Relaxed structures: In2Ga2PAs3

In In2Ga2PAs3, a fraction x of the As atoms was replaced by Sb. Every composition used one cell of 8 atoms with 3 of these sites, and the atoms and the lattice relaxed.

In2Ga2PAs3 (C2), relaxed in PBE (VASP):
{"group": "C2", "cell": {"a": 13.132, "b": 5.92, "c": 5.917, "beta": 116.57}, "sites": [["As", "2a", 0, 0.9748, 0], ["As", "4c", 0.25, 0.9998, 0.7245], ["Ga", "4c", 0.1222, 0.744, 0.3795], ["In", "4c", 0.1232, 0.2565, 0.868], ["P", "2b", 0, 0.5245, 0.5]]}
